Relaxed structures: InGaAl2O6

In InGaAl2O6, one Al atom in 6 (site 2 of 2) was replaced by Si or Zn. All runs used one cell of 30 atoms, in which the atoms and the lattice relaxed.

Si substituting for Al (site 2 of 2) in InGaAl2O6 (Cm), 1 in 6, relaxed in PBEsol:
30
Lattice="-5.8519 -0.0168 3.071 4.511 6.1922 1.5349 -1.3404 6.1756 -4.606" pbc="T T T"
O -2.895 6.338 -3.069
In 0.091 8.076 -3.074
O -1.55 4.351 -1.526
Al 0.112 5.019 -1.532
Al -2.792 7.235 -1.513
O -1.305 8.153 -1.519
O -4.206 8.335 -1.52
O 1.727 8.302 -1.539
Ga 1.768 10.557 -1.536
O 2.973 6.399 -0.118
Al -1.459 1.057 -0.022
O 0.021 1.978 -0.019
O -2.882 2.157 -0.012
Ga -2.729 4.224 0.015
O -5.673 5.894 -0.002
O 0.172 5.908 0.012
In 0.108 8.072 0.001
O 0.355 10.297 -0.002
O -2.889 10.517 -0.007
Al -1.234 11.192 -0.004
O -2.871 6.383 0.117
In -4.402 1.865 1.536
O -4.162 4.089 1.527
O 1.707 4.123 1.546
O -1.521 4.255 1.533
Al 0.106 4.991 1.535
Si -2.806 7.264 1.536
O -1.414 8.124 1.537
Ga -2.723 4.207 3.057
O 0.153 5.904 3.06

Zn substituting for Al (site 2 of 2) in InGaAl2O6 (Cm), 1 in 6, spin-polarized, relaxed in PBEsol:
30
Lattice="-5.8352 -0.0004 3.1025 4.4826 6.1134 1.5534 -1.3551 6.1128 -4.6563" pbc="T T T"
O -2.898 6.231 -3.107
In 0.077 8.018 -3.097
O -1.515 4.226 -1.561
Al 0.11 4.959 -1.555
Al -2.822 7.144 -1.574
O -4.23 8.265 -1.552
O 1.529 8.348 -1.555
Ga 1.739 10.351 -1.55
O -1.338 8.063 -1.549
O -2.921 6.154 -0.104
Al -1.452 1.037 0.021
O 0.045 1.94 0
O -2.85 2.167 0.001
Ga -2.722 4.223 -0.006
O -5.684 5.853 0
O 0.129 5.86 -0.004
In 0.094 8.022 -0.008
O 0.321 10.217 -0.005
O -2.887 10.339 0.008
Al -1.264 11.076 0
O 2.911 6.163 0.107
O 1.65 4.089 1.54
In -4.38 1.895 1.554
O -4.146 4.091 1.567
O -1.536 4.236 1.553
Al 0.082 4.975 1.553
Zn -2.792 7.138 1.55
O -1.253 8.219 1.553
Ga -2.737 4.233 3.11
O 0.123 5.855 3.104
